Relaxed structures: PtCu3Al

Shear strain was applied to PtCu3Al between [001] and [100]. The strain is the decrease of the right angle between them, in hundredths of a radian. Indices refer to the conventional cell of the ordered crystal (Imm2). Only the atoms relaxed in the strained cells.

PtCu3Al (Imm2), relaxed in HSE06:
{"group": "Imm2", "cell": {"a": 2.776, "b": 3.448, "c": 13.623}, "sites": [["Al", "2a", 0, 0, 0.9997], ["Cu", "2a", 0, 0, 0.1994], ["Cu", "2a", 0, 0, 0.6045], ["Cu", "2a", 0, 0, 0.7912], ["Pt", "2a", 0, 0, 0.4052]]}

PtCu3Al (Imm2), +1.12% shear strain between [001] and [100], relaxed in r2SCAN:
{"group": "Cm", "cell": {"a": 13.772, "b": 3.408, "c": 2.764, "beta": 100.94}, "sites": [["Al", "2a", 0.4978, 0.5, 0.999], ["Cu", "2a", 0.2104, 0, 0.2091], ["Cu", "2a", 0.301, 0.5, 0.801], ["Cu", "2a", 0.3945, 0, 0.3955], ["Pt", "2a", 0.0963, 0.5, 0.5954]]}

PtCu3Al (Imm2), +1.12% shear strain between [001] and [100], relaxed in PBEsol:
{"group": "Cm", "cell": {"a": 13.681, "b": 3.415, "c": 2.749, "beta": 100.95}, "sites": [["Al", "2a", 0.4977, 0.5, 0.999], ["Cu", "2a", 0.2102, 0, 0.2089], ["Cu", "2a", 0.3008, 0.5, 0.8007], ["Cu", "2a", 0.3945, 0, 0.3955], ["Pt", "2a", 0.0968, 0.5, 0.596]]}

PtCu3Al (Imm2), +1.12% shear strain between [001] and [100], relaxed in HSE06:
{"group": "Cm", "cell": {"a": 13.875, "b": 3.448, "c": 2.776, "beta": 100.9}, "sites": [["Al", "2a", 0.0004, 0, 0.0019], ["Cu", "2a", 0.2088, 0, 0.2072], ["Cu", "2a", 0.3006, 0.5, 0.8003], ["Cu", "2a", 0.3955, 0, 0.3964], ["Pt", "2a", 0.0948, 0.5, 0.5942]]}

PtCu3Al (Imm2), +2.25% shear strain between [001] and [100], relaxed in r2SCAN:
{"group": "Cm", "cell": {"a": 13.742, "b": 3.408, "c": 2.765, "beta": 100.31}, "sites": [["Al", "2a", 0.4978, 0.5, 0.0002], ["Cu", "2a", 0.2104, 0, 0.2078], ["Cu", "2a", 0.301, 0.5, 0.8011], ["Cu", "2a", 0.3945, 0, 0.3966], ["Pt", "2a", 0.0963, 0.5, 0.5944]]}

PtCu3Al (Imm2), +2.25% shear strain between [001] and [100], relaxed in PBEsol:
{"group": "Cm", "cell": {"a": 13.651, "b": 3.415, "c": 2.75, "beta": 100.33}, "sites": [["Al", "2a", 0.4977, 0.5, 0.0003], ["Cu", "2a", 0.2102, 0, 0.2075], ["Cu", "2a", 0.3008, 0.5, 0.8006], ["Cu", "2a", 0.3945, 0, 0.3965], ["Pt", "2a", 0.0968, 0.5, 0.5951]]}

PtCu3Al (Imm2), +2.25% shear strain between [001] and [100], relaxed in HSE06:
{"group": "Cm", "cell": {"a": 13.844, "b": 3.448, "c": 2.776, "beta": 100.28}, "sites": [["Al", "2a", 0.0004, 0, 0.0035], ["Cu", "2a", 0.2088, 0, 0.2057], ["Cu", "2a", 0.3006, 0.5, 0.8], ["Cu", "2a", 0.3954, 0, 0.3973], ["Pt", "2a", 0.0947, 0.5, 0.5935]]}

PtCu3Al (Imm2), +3.38% shear strain between [001] and [100], relaxed in r2SCAN:
{"group": "Cm", "cell": {"a": 13.713, "b": 3.408, "c": 2.765, "beta": 99.69}, "sites": [["Al", "2a", 0.4978, 0.5, 0.0014], ["Cu", "2a", 0.2104, 0, 0.2065], ["Cu", "2a", 0.3011, 0.5, 0.801], ["Cu", "2a", 0.3945, 0, 0.3976], ["Pt", "2a", 0.0963, 0.5, 0.5935]]}

PtCu3Al (Imm2), +3.38% shear strain between [001] and [100], relaxed in PBEsol:
{"group": "Cm", "cell": {"a": 13.622, "b": 3.415, "c": 2.75, "beta": 99.7}, "sites": [["Al", "2a", 0.4976, 0.5, 0.0016], ["Cu", "2a", 0.2102, 0, 0.2062], ["Cu", "2a", 0.3008, 0.5, 0.8005], ["Cu", "2a", 0.3945, 0, 0.3974], ["Pt", "2a", 0.0968, 0.5, 0.5942]]}

PtCu3Al (Imm2), +3.38% shear strain between [001] and [100], relaxed in HSE06:
{"group": "Cm", "cell": {"a": 13.815, "b": 3.448, "c": 2.776, "beta": 99.65}, "sites": [["Al", "2a", 0.0004, 0, 0.0051], ["Cu", "2a", 0.2088, 0, 0.2042], ["Cu", "2a", 0.3007, 0.5, 0.7998], ["Cu", "2a", 0.3954, 0, 0.3981], ["Pt", "2a", 0.0947, 0.5, 0.5928]]}
